Relaxed structures: CeOsSi3

One point defect at a time was put into CeOsSi3: Si vacancy (5-fold site); Ce vacancy. The perfect cell has 25 atoms. Its lattice was held, and the atoms relaxed.

A neutral Si vacancy (5-fold site) in CeOsSi3 (I4mm), 25-atom cell, relaxed in r2SCAN:
{"group": "I4", "cell": {"a": 9.378, "c": 9.981}, "sites": [["Ce", "2a", 0, 0, 0.7969], ["Ce", "8c", 0.0962, 0.2956, 0.298], ["Os", "2a", 0, 0, 0.1487], ["Os", "8c", 0.0996, 0.2985, 0.6371], ["Si", "4b", 0, 0.5, 0.0296], ["Si", "8c", 0.0967, 0.2988, 0.8712], ["Si", "8c", 0.1026, 0.8058, 0.0334], ["Si", "8c", 0.1101, 0.7795, 0.533]]}

A neutral Si vacancy (5-fold site) in CeOsSi3 (I4mm), 25-atom cell, relaxed in PBEsol:
{"group": "I4", "cell": {"a": 9.31, "c": 9.936}, "sites": [["Ce", "2a", 0, 0, 0.7994], ["Ce", "8c", 0.0976, 0.298, 0.297], ["Os", "2a", 0, 0, 0.1539], ["Os", "8c", 0.0994, 0.2977, 0.6382], ["Si", "4b", 0, 0.5, 0.0294], ["Si", "8c", 0.0973, 0.2985, 0.8728], ["Si", "8c", 0.101, 0.805, 0.0343], ["Si", "8c", 0.1063, 0.7872, 0.5285]]}

A neutral Ce vacancy in CeOsSi3 (I4mm), 25-atom cell, relaxed in r2SCAN:
{"group": "I4", "cell": {"a": 9.378, "c": 9.981}, "sites": [["Ce", "8c", 0.101, 0.3016, 0.5008], ["Os", "2a", 0, 0, 0.3375], ["Os", "8c", 0.0987, 0.2996, 0.8405], ["Si", "2a", 0, 0, 0.5692], ["Si", "4b", 0, 0.5, 0.2323], ["Si", "8c", 0.098, 0.2907, 0.0744], ["Si", "8c", 0.1005, 0.7989, 0.2287], ["Si", "8c", 0.1026, 0.7961, 0.7304]]}

A neutral Ce vacancy in CeOsSi3 (I4mm), 25-atom cell, relaxed in PBEsol:
{"group": "I4", "cell": {"a": 9.31, "c": 9.936}, "sites": [["Ce", "8c", 0.1007, 0.3015, 0.4993], ["Os", "2a", 0, 0, 0.3391], ["Os", "8c", 0.0983, 0.2993, 0.8415], ["Si", "2a", 0, 0, 0.5714], ["Si", "4b", 0, 0.5, 0.2313], ["Si", "8c", 0.098, 0.2914, 0.0756], ["Si", "8c", 0.1003, 0.7985, 0.2291], ["Si", "8c", 0.1025, 0.7966, 0.7288]]}
